Relaxed structures: Hg2Zn5S6Te

In Hg2Zn5S6Te, every Zn atom was replaced by Be, Mg or Cd. Each began in the structure of Hg2Zn5S6Te, and the atoms and the lattice relaxed within its symmetry.

Hg2Zn5S6Te (R3m), relaxed in PBE+D3 (CP2K):
{"group": "R3m", "cell": {"a": 3.973, "c": 69.255}, "sites": [["Hg", "3a", 0, 0, 0.4326], ["Hg", "3a", 0, 0, 0.714], ["S", "3a", 0, 0, 0.0318], ["S", "3a", 0, 0, 0.1796], ["S", "3a", 0, 0, 0.3216], ["S", "3a", 0, 0, 0.4693], ["S", "3a", 0, 0, 0.7503], ["S", "3a", 0, 0, 0.8901], ["Te", "3a", 0, 0, 0.605], ["Zn", "3a", 0, 0, 0.1458], ["Zn", "3a", 0, 0, 0.2884], ["Zn", "3a", 0, 0, 0.5669], ["Zn", "3a", 0, 0, 0.8562], ["Zn", "3a", 0, 0, 0.9984]]}

Hg2Cd5S6Te (R3m), relaxed in PBE+D3 (CP2K):
{"group": "R3m", "cell": {"a": 4.237, "c": 72.871}, "sites": [["Cd", "3a", 0, 0, 0.1459], ["Cd", "3a", 0, 0, 0.4331], ["Cd", "3a", 0, 0, 0.7095], ["Cd", "3a", 0, 0, 0.8585], ["Cd", "3a", 0, 0, 0.9972], ["Hg", "3a", 0, 0, 0.2843], ["Hg", "3a", 0, 0, 0.5713], ["S", "3a", 0, 0, 0.1106], ["S", "3a", 0, 0, 0.2491], ["S", "3a", 0, 0, 0.5358], ["S", "3a", 0, 0, 0.6749], ["S", "3a", 0, 0, 0.8233], ["S", "3a", 0, 0, 0.9623], ["Te", "3a", 0, 0, 0.3941]]}

Hg2Cd5S6Te (R3m), held on the lattice of Hg2Zn5S6Te, relaxed in PBEsol (Quantum ESPRESSO):
{"group": "R3m", "cell": {"a": 3.948, "c": 68.616}, "sites": [["Cd", "3a", 0, 0, 0.1459], ["Cd", "3a", 0, 0, 0.4334], ["Cd", "3a", 0, 0, 0.7091], ["Cd", "3a", 0, 0, 0.8583], ["Cd", "3a", 0, 0, 0.9973], ["Hg", "3a", 0, 0, 0.2843], ["Hg", "3a", 0, 0, 0.5709], ["S", "3a", 0, 0, 0.1109], ["S", "3a", 0, 0, 0.2491], ["S", "3a", 0, 0, 0.5356], ["S", "3a", 0, 0, 0.6748], ["S", "3a", 0, 0, 0.8232], ["S", "3a", 0, 0, 0.9624], ["Te", "3a", 0, 0, 0.3949]]}
